Relaxed structures from a DFT study of Be on Mo's site in MoS2 (P63/mmc)

They can include metastable forms and reference structures, such as a clean host or a free molecule. Learned potentials proposed many of the starting structures, and made any amorphous part.

A periodic cell (BeMo17S36, charge -2), relaxed in r2SCAN+rVV10:
54
Lattice="9.5196 0 0 4.7598 8.2442 0 0 0 12.4361" pbc="T T T"
S 7.939 6.43 1.549
S 11.098 6.437 1.528
S 1.538 0.889 1.593
S 4.755 0.932 1.586
S 7.988 0.903 1.599
S 3.145 3.654 1.567
S 6.375 3.651 1.566
S 9.517 3.743 1.573
S 4.761 6.377 1.559
Be 9.502 1.057 3.113
Mo 3.154 1.832 3.107
Mo 6.346 1.834 3.11
Mo 4.757 4.553 3.109
Mo 7.972 4.618 3.107
Mo 11.061 4.629 3.107
Mo 6.363 7.268 3.11
Mo 9.518 7.327 3.108
Mo 12.664 7.261 3.11
S 1.542 0.886 4.628
S 4.755 0.931 4.631
S 7.986 0.898 4.623
S 3.143 3.653 4.649
S 9.518 3.735 4.638
S 6.375 3.651 4.652
S 4.762 6.375 4.662
S 7.94 6.428 4.668
S 11.098 6.433 4.688
S 3.17 1.831 7.769
S 6.347 1.829 7.768
S 9.518 1.833 7.771
S 4.758 4.578 7.772
S 7.934 4.58 7.768
S 11.101 4.579 7.767
S 6.344 7.329 7.771
S 9.518 7.329 7.772
S 12.693 7.329 7.769
Mo 1.589 0.919 9.327
Mo 4.762 0.921 9.326
Mo 7.936 0.919 9.328
Mo 3.173 3.667 9.327
Mo 6.351 3.666 9.327
Mo 9.522 3.669 9.328
Mo 4.763 6.416 9.328
Mo 7.934 6.415 9.328
Mo 11.111 6.415 9.326
S 3.171 1.831 10.886
S 6.346 1.829 10.885
S 9.519 1.832 10.884
S 4.758 4.577 10.882
S 7.933 4.579 10.885
S 11.103 4.58 10.885
S 6.344 7.33 10.885
S 9.52 7.329 10.883
S 12.692 7.33 10.886

A periodic cell (BeMo17S36, charge -2, atomic moments summing to 1.7 μB), relaxed in r2SCAN+rVV10:
54
Lattice="9.5196 0 0 4.7598 8.2442 0 0 0 12.4361" pbc="T T T"
S 4.766 0.904 1.538
S 9.508 3.768 1.541
S 4.758 6.36 1.549
S 11.112 6.441 1.543
S 1.541 0.916 1.596
S 7.996 0.936 1.603
S 3.131 3.632 1.574
S 6.378 3.644 1.575
S 7.925 6.44 1.551
Be 9.516 1.109 3.116
Mo 3.2 1.779 3.109
Mo 6.313 1.796 3.109
Mo 4.749 4.537 3.108
Mo 7.957 4.634 3.105
Mo 11.066 4.629 3.105
Mo 6.328 7.275 3.111
Mo 9.518 7.34 3.108
Mo 12.699 7.27 3.111
S 1.547 0.911 4.629
S 7.992 0.93 4.622
S 3.129 3.633 4.641
S 6.38 3.645 4.639
S 4.767 0.902 4.68
S 9.509 3.755 4.662
S 4.758 6.357 4.672
S 7.927 6.435 4.666
S 11.11 6.435 4.673
S 3.17 1.829 7.77
S 6.347 1.828 7.769
S 9.518 1.833 7.771
S 4.757 4.577 7.772
S 7.933 4.579 7.769
S 11.101 4.578 7.768
S 6.343 7.328 7.77
S 9.518 7.328 7.773
S 12.693 7.33 7.769
Mo 1.589 0.918 9.327
Mo 4.763 0.919 9.327
Mo 7.937 0.919 9.328
Mo 3.173 3.665 9.327
Mo 6.35 3.665 9.327
Mo 9.522 3.669 9.328
Mo 4.762 6.414 9.328
Mo 7.933 6.414 9.328
Mo 11.111 6.414 9.327
S 3.17 1.829 10.886
S 6.347 1.829 10.886
S 9.519 1.832 10.885
S 4.758 4.575 10.883
S 7.931 4.578 10.885
S 11.103 4.579 10.886
S 6.343 7.328 10.885
S 9.519 7.326 10.882
S 12.692 7.329 10.885

A periodic cell (BeMo17S36), relaxed in r2SCAN+rVV10:
54
Lattice="9.5196 0 0 4.7598 8.2442 0 0 0 12.4361" pbc="T T T"
S 7.962 6.433 1.437
S 1.687 0.825 1.456
S 4.87 0.929 1.535
S 6.365 3.633 1.515
S 3.157 3.656 1.455
S 9.488 3.803 1.455
S 4.741 6.45 1.518
S 11.169 6.505 1.532
S 8.316 1.14 1.968
Mo 3.169 1.777 2.969
Mo 4.738 4.569 3.045
Mo 11.054 4.602 2.964
Mo 7.888 4.659 3.03
Mo 6.394 7.251 3.029
Mo 9.517 7.327 3.051
Mo 6.347 1.858 3.155
Mo 12.71 7.316 3.155
Be 9.265 1.687 3.882
S 3.099 3.625 4.516
S 1.575 0.859 4.562
S 4.7 0.915 4.6
S 6.328 3.705 4.631
S 9.467 3.685 4.556
S 4.782 6.38 4.629
S 7.951 6.423 4.637
S 11.072 6.359 4.599
S 7.742 0.804 4.899
S 3.179 1.836 7.772
S 6.346 1.84 7.775
S 9.525 1.835 7.766
S 4.761 4.581 7.778
S 7.935 4.583 7.773
S 11.113 4.581 7.772
S 6.351 7.328 7.774
S 9.524 7.331 7.773
S 12.701 7.324 7.774
Mo 1.596 0.923 9.323
Mo 4.768 0.924 9.327
Mo 7.943 0.923 9.319
Mo 3.18 3.67 9.332
Mo 6.355 3.672 9.331
Mo 9.528 3.671 9.323
Mo 4.77 6.419 9.331
Mo 7.943 6.419 9.329
Mo 11.116 6.418 9.326
S 3.175 1.829 10.883
S 6.354 1.832 10.878
S 9.522 1.834 10.873
S 4.761 4.582 10.882
S 7.941 4.581 10.878
S 11.105 4.583 10.881
S 6.352 7.336 10.879
S 9.528 7.332 10.878
S 12.695 7.336 10.877

A periodic cell (BeMo17S36, atomic moments summing to 1.7 μB), relaxed in r2SCAN+rVV10:
54
Lattice="9.5196 0 0 4.7598 8.2442 0 0 0 12.4361" pbc="T T T"
S 1.677 0.844 1.459
S 4.87 0.926 1.52
S 6.357 3.634 1.519
S 3.154 3.656 1.456
S 9.504 3.794 1.457
S 4.736 6.435 1.52
S 7.952 6.428 1.463
S 11.165 6.509 1.514
S 8.309 1.132 1.939
Mo 3.18 1.778 2.973
Mo 4.735 4.564 3.042
Mo 7.912 4.627 3.024
Mo 11.061 4.616 2.973
Mo 6.372 7.284 3.024
Mo 9.53 7.335 3.048
Mo 6.35 1.847 3.147
Mo 12.704 7.32 3.145
Be 9.261 1.686 3.861
S 3.099 3.625 4.522
S 1.568 0.879 4.557
S 4.707 0.912 4.607
S 6.327 3.7 4.621
S 9.481 3.673 4.557
S 4.778 6.375 4.621
S 7.939 6.42 4.598
S 11.073 6.37 4.611
S 7.749 0.806 4.896
S 3.178 1.835 7.777
S 6.346 1.839 7.777
S 9.526 1.835 7.772
S 4.763 4.581 7.781
S 7.936 4.584 7.777
S 11.112 4.581 7.776
S 6.351 7.328 7.778
S 9.523 7.33 7.777
S 12.701 7.324 7.777
Mo 1.596 0.923 9.329
Mo 4.769 0.924 9.331
Mo 7.943 0.923 9.322
Mo 3.181 3.67 9.335
Mo 6.356 3.671 9.334
Mo 9.528 3.671 9.328
Mo 4.769 6.419 9.335
Mo 7.942 6.419 9.334
Mo 11.116 6.419 9.33
S 3.175 1.83 10.885
S 6.355 1.832 10.881
S 9.521 1.834 10.877
S 4.764 4.582 10.885
S 7.94 4.581 10.884
S 11.106 4.584 10.884
S 6.351 7.335 10.885
S 9.526 7.332 10.882
S 12.695 7.336 10.88

A periodic cell (BeMo17S36, charge +2), relaxed in r2SCAN+rVV10:
54
Lattice="9.5196 0 0 4.7598 8.2442 0 0 0 12.4361" pbc="T T T"
S 7.778 0.811 1.409
S 1.677 0.815 1.529
S 4.743 0.914 1.636
S 6.356 3.665 1.649
S 9.492 3.738 1.624
S 4.765 6.374 1.615
S 7.959 6.401 1.61
S 11.081 6.381 1.635
S 3.114 3.632 1.693
Be 9.448 1.729 2.025
Mo 12.687 7.313 3.131
Mo 3.173 1.777 3.226
Mo 6.35 1.816 3.167
Mo 4.746 4.56 3.194
Mo 7.906 4.645 3.232
Mo 6.374 7.266 3.169
Mo 9.521 7.335 3.189
Mo 11.07 4.615 3.257
S 8.136 1.03 4.478
S 1.573 0.916 4.653
S 4.804 0.923 4.732
S 6.363 3.644 4.748
S 4.751 6.43 4.718
S 11.142 6.479 4.739
S 3.148 3.649 4.765
S 9.503 3.786 4.768
S 7.926 6.455 4.785
S 3.172 1.827 7.734
S 6.352 1.825 7.734
S 9.52 1.831 7.744
S 4.761 4.58 7.732
S 7.94 4.58 7.733
S 11.1 4.579 7.733
S 6.348 7.332 7.734
S 9.519 7.329 7.738
S 12.693 7.336 7.732
Mo 1.593 0.921 9.285
Mo 4.766 0.921 9.28
Mo 7.94 0.921 9.287
Mo 3.178 3.669 9.274
Mo 6.354 3.67 9.271
Mo 9.526 3.672 9.283
Mo 4.766 6.419 9.274
Mo 7.938 6.418 9.278
Mo 11.113 6.417 9.277
S 3.175 1.835 10.833
S 6.344 1.839 10.829
S 9.521 1.834 10.839
S 4.76 4.58 10.827
S 7.929 4.582 10.832
S 11.111 4.583 10.832
S 6.346 7.325 10.832
S 9.521 7.328 10.834
S 12.695 7.324 10.828

A periodic cell (BeMo17S36, charge -1, atomic moments summing to 0.9 μB), relaxed in r2SCAN+rVV10:
54
Lattice="9.5196 0 0 4.7598 8.2442 0 0 0 12.4361" pbc="T T T"
S 1.684 0.826 1.46
S 4.871 0.929 1.53
S 6.352 3.636 1.518
S 3.144 3.651 1.46
S 9.489 3.805 1.459
S 4.735 6.435 1.521
S 7.954 6.428 1.463
S 11.168 6.507 1.526
S 8.326 1.143 1.971
Mo 3.172 1.769 2.976
Mo 4.73 4.563 3.043
Mo 7.894 4.637 3.03
Mo 11.048 4.613 2.977
Mo 6.377 7.264 3.031
Mo 6.353 1.861 3.148
Mo 9.523 7.331 3.051
Mo 12.714 7.316 3.15
Be 9.28 1.694 3.867
S 3.093 3.621 4.521
S 1.576 0.869 4.558
S 4.712 0.916 4.603
S 6.323 3.705 4.625
S 9.476 3.68 4.557
S 4.781 6.373 4.625
S 7.943 6.42 4.614
S 11.077 6.371 4.606
S 7.763 0.813 4.894
S 3.177 1.836 7.771
S 6.347 1.839 7.771
S 9.526 1.836 7.766
S 4.761 4.581 7.775
S 7.936 4.584 7.772
S 11.112 4.581 7.771
S 6.351 7.328 7.773
S 9.523 7.331 7.772
S 12.7 7.325 7.771
Mo 1.596 0.922 9.325
Mo 4.768 0.924 9.326
Mo 7.942 0.923 9.317
Mo 3.179 3.669 9.33
Mo 6.355 3.671 9.329
Mo 9.528 3.671 9.324
Mo 4.769 6.419 9.33
Mo 7.941 6.418 9.329
Mo 11.116 6.418 9.326
S 3.175 1.829 10.885
S 6.354 1.831 10.879
S 9.522 1.833 10.875
S 4.762 4.582 10.883
S 7.94 4.581 10.881
S 11.106 4.583 10.883
S 6.351 7.334 10.883
S 9.527 7.332 10.881
S 12.696 7.336 10.879

A periodic cell (BeMo17S36, charge -1, atomic moments summing to 2.5 μB), relaxed in r2SCAN+rVV10:
54
Lattice="9.5196 0 0 4.7598 8.2442 0 0 0 12.4361" pbc="T T T"
S 1.657 0.87 1.466
S 4.848 0.92 1.511
S 6.363 3.634 1.529
S 3.168 3.664 1.478
S 9.516 3.763 1.461
S 4.738 6.44 1.531
S 7.963 6.434 1.476
S 11.152 6.494 1.512
S 8.253 1.101 1.908
Mo 3.195 1.801 3
Mo 7.929 4.625 3.026
Mo 11.089 4.616 2.999
Mo 6.38 7.301 3.025
Mo 4.75 4.572 3.053
Mo 9.529 7.335 3.058
Mo 6.323 1.828 3.151
Mo 12.676 7.308 3.154
Be 9.245 1.678 3.809
S 3.129 3.641 4.549
S 1.545 0.905 4.551
S 4.702 0.908 4.631
S 9.491 3.641 4.554
S 6.35 3.7 4.618
S 4.791 6.396 4.619
S 7.94 6.42 4.603
S 11.067 6.366 4.632
S 7.751 0.808 4.882
S 3.177 1.836 7.771
S 6.347 1.838 7.771
S 9.527 1.837 7.767
S 4.764 4.582 7.774
S 7.938 4.584 7.772
S 11.111 4.581 7.771
S 6.351 7.33 7.772
S 9.523 7.331 7.772
S 12.701 7.326 7.771
Mo 1.596 0.923 9.326
Mo 4.768 0.924 9.326
Mo 7.943 0.923 9.318
Mo 3.181 3.67 9.328
Mo 6.356 3.671 9.328
Mo 9.528 3.671 9.326
Mo 4.77 6.419 9.329
Mo 7.941 6.418 9.329
Mo 11.116 6.418 9.325
S 3.176 1.832 10.883
S 6.355 1.832 10.879
S 9.522 1.833 10.877
S 4.765 4.582 10.882
S 7.939 4.581 10.882
S 11.108 4.583 10.882
S 6.351 7.334 10.884
S 9.526 7.331 10.879
S 12.697 7.336 10.878

A periodic cell (BeMo17S36, charge +1, atomic moments summing to 0.9 μB), relaxed in r2SCAN+rVV10:
54
Lattice="9.5196 0 0 4.7598 8.2442 0 0 0 12.4361" pbc="T T T"
S 1.691 0.838 1.445
S 7.967 6.428 1.438
S 4.871 0.927 1.524
S 6.365 3.629 1.52
S 3.161 3.656 1.455
S 9.508 3.801 1.452
S 4.742 6.449 1.518
S 11.168 6.506 1.518
S 8.295 1.124 1.952
Mo 3.175 1.776 2.967
Mo 4.739 4.573 3.046
Mo 11.057 4.612 2.967
Mo 7.899 4.651 3.025
Mo 6.4 7.265 3.016
Mo 9.527 7.334 3.05
Mo 12.694 7.32 3.148
Mo 6.34 1.845 3.162
Be 9.259 1.683 3.88
S 3.096 3.622 4.519
S 1.569 0.866 4.558
S 4.692 0.913 4.61
S 6.329 3.7 4.629
S 9.47 3.678 4.559
S 4.777 6.389 4.622
S 7.947 6.425 4.624
S 11.069 6.36 4.611
S 7.742 0.804 4.901
S 3.179 1.835 7.776
S 6.346 1.839 7.781
S 9.526 1.835 7.771
S 4.762 4.581 7.779
S 7.936 4.584 7.775
S 11.112 4.581 7.774
S 6.35 7.327 7.777
S 9.524 7.331 7.776
S 12.702 7.323 7.78
Mo 1.595 0.922 9.327
Mo 4.769 0.923 9.331
Mo 7.943 0.923 9.323
Mo 3.18 3.67 9.332
Mo 6.356 3.672 9.332
Mo 9.528 3.671 9.326
Mo 4.769 6.419 9.335
Mo 7.941 6.419 9.331
Mo 11.116 6.418 9.329
S 3.175 1.831 10.88
S 6.356 1.833 10.881
S 9.522 1.835 10.875
S 4.763 4.583 10.882
S 7.939 4.583 10.878
S 11.107 4.584 10.879
S 6.352 7.334 10.88
S 9.526 7.331 10.878
S 12.695 7.337 10.88

A periodic cell (BeMo17S36, charge -4), relaxed in r2SCAN+rVV10:
54
Lattice="9.5196 0 0 4.7598 8.2442 0 0 0 12.4361" pbc="T T T"
S 7.846 0.873 1.417
S 4.708 0.91 1.532
S 6.334 3.69 1.544
S 9.505 3.692 1.535
S 11.088 6.406 1.513
S 3.148 3.625 1.607
S 4.805 6.415 1.591
S 7.916 6.454 1.575
S 1.426 0.988 1.806
Be 9.207 1.913 2.673
Mo 6.294 1.827 3.05
Mo 4.752 4.569 3.122
Mo 7.926 4.612 3.095
Mo 11.101 4.635 3.115
Mo 9.534 7.329 3.114
Mo 12.663 7.272 3.064
Mo 3.22 1.792 3.193
Mo 6.386 7.293 3.198
S 8.15 1.012 4.392
S 6.369 3.647 4.631
S 9.53 3.605 4.564
S 4.843 0.9 4.701
S 3.15 3.669 4.679
S 4.736 6.409 4.668
S 7.992 6.38 4.684
S 11.127 6.443 4.681
S 1.711 0.831 4.8
S 3.179 1.827 7.747
S 6.355 1.824 7.749
S 4.769 4.582 7.746
S 7.937 4.571 7.749
S 11.107 4.578 7.748
S 6.352 7.322 7.75
S 9.526 1.834 7.752
S 9.529 7.327 7.75
S 12.696 7.335 7.751
Mo 1.6 0.914 9.306
Mo 4.772 0.919 9.313
Mo 7.941 0.923 9.318
Mo 3.184 3.668 9.312
Mo 6.353 3.656 9.312
Mo 9.524 3.672 9.316
Mo 4.767 6.415 9.314
Mo 7.943 6.407 9.313
Mo 11.116 6.41 9.314
S 3.176 1.828 10.872
S 6.354 1.826 10.884
S 9.531 1.832 10.876
S 4.768 4.578 10.875
S 7.931 4.575 10.877
S 11.114 4.577 10.874
S 6.353 7.328 10.871
S 9.529 7.326 10.876
S 12.698 7.331 10.876

A periodic cell (BeMo17S36, charge -3, atomic moments summing to 0.8 μB), relaxed in r2SCAN+rVV10:
54
Lattice="9.5196 0 0 4.7598 8.2442 0 0 0 12.4361" pbc="T T T"
S 7.839 0.866 1.411
S 6.33 3.691 1.545
S 9.502 3.7 1.538
S 11.082 6.401 1.523
S 4.706 0.914 1.557
S 3.147 3.627 1.611
S 4.803 6.424 1.591
S 7.918 6.449 1.578
S 1.447 0.968 1.791
Be 9.207 1.905 2.656
Mo 6.31 1.839 3.053
Mo 4.752 4.575 3.126
Mo 7.919 4.607 3.1
Mo 11.097 4.625 3.122
Mo 9.531 7.322 3.119
Mo 12.664 7.278 3.062
Mo 3.201 1.801 3.198
Mo 6.394 7.292 3.204
S 8.155 1.012 4.389
S 6.365 3.644 4.641
S 9.524 3.622 4.571
S 4.842 0.904 4.684
S 3.151 3.671 4.689
S 4.737 6.419 4.67
S 7.994 6.371 4.69
S 11.126 6.44 4.676
S 1.721 0.817 4.803
S 3.179 1.829 7.748
S 11.106 4.577 7.749
S 6.352 7.326 7.749
S 6.356 1.827 7.752
S 9.524 1.831 7.752
S 4.766 4.578 7.751
S 7.942 4.573 7.751
S 9.529 7.328 7.752
S 12.697 7.331 7.753
Mo 1.598 0.916 9.305
Mo 4.77 0.92 9.312
Mo 7.943 0.921 9.316
Mo 3.18 3.665 9.311
Mo 6.356 3.663 9.31
Mo 9.529 3.667 9.315
Mo 4.769 6.415 9.311
Mo 7.943 6.413 9.308
Mo 11.117 6.41 9.313
S 3.175 1.827 10.87
S 6.352 1.83 10.873
S 9.529 1.829 10.872
S 4.764 4.577 10.867
S 7.937 4.579 10.87
S 11.112 4.576 10.872
S 6.353 7.329 10.867
S 9.526 7.324 10.869
S 12.699 7.327 10.872

A periodic cell (BeMo17S36, charge +1, atomic moments summing to 0.8 μB), relaxed in r2SCAN+rVV10:
54
Lattice="9.5196 0 0 4.7598 8.2442 0 0 0 12.4361" pbc="T T T"
S 6.375 3.689 1.446
S 7.923 6.485 1.439
S 4.753 0.962 1.464
S 3.154 3.689 1.451
S 9.494 3.733 1.513
S 4.755 6.461 1.457
S 11.113 6.471 1.456
S 1.491 0.99 1.603
S 7.998 0.996 1.565
Mo 3.162 1.846 3.005
Mo 6.34 1.846 2.995
Mo 4.764 4.6 3
Mo 11.091 4.635 2.986
Mo 7.951 4.669 2.982
Mo 12.684 7.347 3.008
Mo 6.359 7.357 3.018
Mo 9.516 7.375 3.011
Be 9.517 1.844 4.322
S 3.161 3.704 4.535
S 6.377 3.693 4.533
S 4.76 0.959 4.555
S 4.75 6.433 4.556
S 11.1 6.447 4.553
S 7.943 6.461 4.573
S 1.696 0.868 4.709
S 7.813 0.874 4.701
S 9.503 3.843 4.661
S 3.192 1.833 7.778
S 6.353 1.832 7.779
S 9.532 1.829 7.771
S 4.773 4.576 7.782
S 7.939 4.579 7.777
S 11.123 4.578 7.774
S 6.357 7.318 7.778
S 9.531 7.327 7.775
S 12.708 7.32 7.777
Mo 1.604 0.916 9.324
Mo 4.776 0.918 9.335
Mo 7.948 0.918 9.324
Mo 3.189 3.665 9.337
Mo 6.364 3.664 9.337
Mo 9.535 3.667 9.323
Mo 4.776 6.415 9.338
Mo 7.948 6.413 9.333
Mo 11.122 6.414 9.331
S 3.178 1.825 10.884
S 6.363 1.825 10.884
S 9.532 1.83 10.87
S 4.771 4.577 10.884
S 7.951 4.578 10.882
S 11.11 4.578 10.88
S 6.36 7.334 10.883
S 9.53 7.325 10.879
S 12.701 7.331 10.88

A periodic cell (BeMo17S36, charge +1, atomic moments summing to 0.8 μB), relaxed in r2SCAN+rVV10:
54
Lattice="9.5196 0 0 4.7598 8.2442 0 0 0 12.4361" pbc="T T T"
S 6.35 3.686 1.445
S 4.693 0.949 1.479
S 7.892 0.933 1.461
S 3.138 3.669 1.478
S 9.47 3.718 1.519
S 11.076 6.438 1.455
S 4.755 6.452 1.47
S 7.896 6.484 1.466
S 1.399 1.012 1.723
Mo 6.317 1.831 2.97
Mo 4.753 4.593 3.014
Mo 7.935 4.648 2.989
Mo 11.081 4.622 3.005
Mo 12.655 7.333 2.978
Mo 9.501 7.361 3.026
Mo 3.149 1.844 3.061
Mo 6.354 7.344 3.064
Be 9.627 1.83 4.089
S 6.369 3.668 4.533
S 4.778 0.946 4.571
S 7.89 0.908 4.594
S 3.16 3.708 4.569
S 9.503 3.791 4.65
S 4.723 6.43 4.566
S 7.946 6.428 4.596
S 11.097 6.448 4.561
S 1.718 0.838 4.785
S 3.182 1.837 7.796
S 6.346 1.833 7.793
S 9.522 1.832 7.787
S 4.763 4.579 7.798
S 7.931 4.58 7.793
S 11.112 4.582 7.792
S 6.347 7.321 7.796
S 9.521 7.33 7.793
S 12.697 7.326 7.793
Mo 1.594 0.92 9.341
Mo 7.939 0.921 9.344
Mo 9.526 3.67 9.342
Mo 11.112 6.417 9.349
Mo 4.766 0.922 9.351
Mo 3.179 3.669 9.354
Mo 6.354 3.667 9.352
Mo 4.766 6.418 9.355
Mo 7.938 6.416 9.35
S 3.168 1.829 10.9
S 6.352 1.829 10.9
S 9.524 1.833 10.889
S 4.762 4.581 10.9
S 7.94 4.581 10.899
S 11.102 4.582 10.898
S 6.35 7.337 10.9
S 9.519 7.329 10.896
S 12.691 7.334 10.898

A periodic cell (BeMo17S36, atomic moments summing to 1.7 μB), relaxed in r2SCAN+rVV10:
54
Lattice="9.5196 0 0 4.7598 8.2442 0 0 0 12.4361" pbc="T T T"
S 1.791 0.797 1.334
S 8.028 6.363 1.549
S 4.858 0.917 1.572
S 7.999 0.88 1.581
S 6.452 3.636 1.64
S 3.212 3.68 1.576
S 9.577 3.656 1.626
S 4.783 6.376 1.555
S 11.144 6.407 1.577
Be 9.766 1.678 2.333
Mo 6.411 7.289 3.031
Mo 3.217 1.828 3.053
Mo 4.812 4.558 3.136
Mo 9.561 7.335 3.123
Mo 12.712 7.294 3.138
Mo 6.382 1.795 3.189
Mo 8.008 4.625 3.198
Mo 11.135 4.619 3.176
S 1.363 1.042 4.327
S 4.731 0.925 4.658
S 7.954 0.911 4.672
S 3.199 3.628 4.67
S 6.409 3.66 4.716
S 9.557 3.795 4.734
S 4.825 6.431 4.651
S 11.143 6.448 4.707
S 7.937 6.498 4.681
S 3.172 1.832 7.743
S 6.351 1.831 7.743
S 9.524 1.834 7.749
S 4.763 4.583 7.743
S 7.939 4.584 7.744
S 11.107 4.584 7.743
S 6.348 7.338 7.745
S 9.522 7.334 7.745
S 12.696 7.335 7.744
Mo 1.593 0.923 9.305
Mo 4.767 0.924 9.297
Mo 7.94 0.923 9.3
Mo 3.179 3.672 9.294
Mo 6.354 3.67 9.294
Mo 9.527 3.672 9.299
Mo 4.766 6.419 9.295
Mo 7.939 6.419 9.296
Mo 11.113 6.42 9.296
S 3.181 1.842 10.85
S 4.764 4.582 10.85
S 6.347 7.325 10.849
S 6.35 1.837 10.853
S 9.521 1.838 10.856
S 7.935 4.583 10.851
S 11.111 4.586 10.852
S 9.523 7.332 10.852
S 12.695 7.331 10.853

A periodic cell (BeMo17S36, charge -2, atomic moments summing to 1.7 μB), relaxed in r2SCAN+rVV10:
54
Lattice="9.5196 0 0 4.7598 8.2442 0 0 0 12.4361" pbc="T T T"
S 7.8 0.805 1.311
S 1.575 0.88 1.639
S 4.73 0.892 1.551
S 3.136 3.609 1.639
S 9.506 3.629 1.631
S 6.367 3.682 1.557
S 4.818 6.365 1.555
S 7.966 6.404 1.561
S 11.098 6.353 1.552
Be 9.295 1.673 2.399
Mo 6.351 1.82 3.03
Mo 12.72 7.282 3.026
Mo 4.766 4.547 3.125
Mo 7.931 4.619 3.145
Mo 6.404 7.253 3.15
Mo 9.547 7.313 3.121
Mo 3.221 1.765 3.189
Mo 11.098 4.601 3.184
S 8.299 1.09 4.26
S 6.382 3.615 4.649
S 1.694 0.832 4.72
S 4.88 0.898 4.668
S 3.179 3.639 4.701
S 9.531 3.755 4.716
S 4.762 6.41 4.651
S 7.985 6.41 4.709
S 11.182 6.475 4.661
S 3.176 1.825 7.74
S 6.354 1.826 7.747
S 9.522 1.829 7.745
S 4.764 4.576 7.742
S 7.94 4.574 7.742
S 11.107 4.577 7.739
S 6.35 7.326 7.742
S 9.526 7.327 7.745
S 12.698 7.33 7.746
Mo 1.595 0.915 9.299
Mo 4.767 0.917 9.301
Mo 7.943 0.917 9.308
Mo 3.179 3.663 9.298
Mo 6.355 3.665 9.299
Mo 9.528 3.665 9.301
Mo 4.769 6.412 9.299
Mo 7.941 6.411 9.298
Mo 11.116 6.411 9.3
S 3.175 1.827 10.858
S 6.349 1.831 10.858
S 9.528 1.829 10.86
S 4.762 4.574 10.854
S 7.937 4.577 10.856
S 11.111 4.574 10.857
S 6.351 7.325 10.856
S 9.524 7.323 10.856
S 12.699 7.321 10.857

A periodic cell (BeMo17S36, charge -2, atomic moments summing to 1.7 μB), relaxed in r2SCAN+rVV10:
54
Lattice="9.5196 0 0 4.7598 8.2442 0 0 0 12.4361" pbc="T T T"
S 9.494 3.882 1.407
S 4.699 0.951 1.526
S 3.123 3.654 1.529
S 6.328 3.681 1.505
S 7.859 6.543 1.524
S 11.097 6.521 1.499
S 7.971 1.007 1.64
S 4.748 6.453 1.556
S 1.331 1.082 1.832
Mo 7.918 4.669 2.993
Mo 11.063 4.678 3.008
Mo 3.168 1.83 3.13
Mo 6.289 1.832 3.062
Mo 4.727 4.587 3.07
Mo 12.669 7.313 3.105
Mo 9.489 7.375 3.079
Mo 6.301 7.314 3.166
Be 9.618 1.593 3.711
S 9.5 3.622 4.48
S 3.103 3.702 4.6
S 6.374 3.694 4.57
S 7.942 6.396 4.638
S 11.065 6.435 4.636
S 4.766 0.938 4.66
S 7.905 0.914 4.674
S 4.717 6.38 4.668
S 1.674 0.852 4.823
S 3.167 1.834 7.777
S 6.339 1.83 7.777
S 9.51 1.835 7.775
S 4.751 4.577 7.779
S 7.926 4.577 7.779
S 11.094 4.579 7.778
S 6.337 7.324 7.777
S 9.511 7.328 7.779
S 12.683 7.328 7.776
Mo 1.582 0.919 9.327
Mo 4.756 0.92 9.334
Mo 7.93 0.919 9.332
Mo 3.167 3.667 9.335
Mo 6.343 3.664 9.335
Mo 9.514 3.669 9.338
Mo 4.754 6.415 9.334
Mo 7.927 6.414 9.335
Mo 11.103 6.415 9.335
S 3.161 1.828 10.89
S 6.341 1.827 10.894
S 9.513 1.829 10.89
S 4.751 4.578 10.891
S 7.924 4.579 10.893
S 11.097 4.579 10.894
S 6.335 7.332 10.888
S 9.512 7.328 10.891
S 12.685 7.331 10.891

A periodic cell (BeMo17S36, charge -2), relaxed in r2SCAN+rVV10:
54
Lattice="9.5196 0 0 4.7598 8.2442 0 0 0 12.4361" pbc="T T T"
S 7.8 0.802 1.307
S 1.576 0.868 1.643
S 4.733 0.9 1.568
S 3.141 3.616 1.635
S 9.509 3.637 1.642
S 6.364 3.684 1.56
S 4.814 6.367 1.56
S 7.962 6.395 1.583
S 11.099 6.353 1.551
Be 9.3 1.675 2.39
Mo 6.363 1.834 3.036
Mo 12.72 7.279 3.03
Mo 4.769 4.55 3.134
Mo 9.552 7.31 3.121
Mo 3.197 1.773 3.183
Mo 7.938 4.604 3.161
Mo 11.093 4.595 3.181
Mo 6.403 7.262 3.161
S 8.304 1.087 4.232
S 4.873 0.907 4.649
S 1.713 0.801 4.724
S 3.175 3.637 4.708
S 6.377 3.615 4.659
S 9.52 3.777 4.718
S 4.759 6.414 4.655
S 7.987 6.407 4.696
S 11.18 6.469 4.662
S 3.177 1.825 7.739
S 6.354 1.824 7.744
S 9.521 1.828 7.746
S 4.764 4.576 7.741
S 7.939 4.574 7.739
S 11.106 4.577 7.738
S 6.35 7.327 7.74
S 9.528 7.327 7.74
S 12.697 7.329 7.744
Mo 1.596 0.915 9.298
Mo 4.768 0.917 9.299
Mo 7.941 0.917 9.307
Mo 3.179 3.663 9.297
Mo 6.355 3.663 9.297
Mo 9.528 3.666 9.299
Mo 4.769 6.412 9.297
Mo 7.941 6.412 9.294
Mo 11.116 6.409 9.299
S 3.175 1.828 10.856
S 6.348 1.831 10.857
S 9.527 1.829 10.858
S 4.762 4.574 10.852
S 7.936 4.578 10.853
S 11.11 4.574 10.856
S 6.352 7.325 10.854
S 9.524 7.323 10.854
S 12.698 7.32 10.856
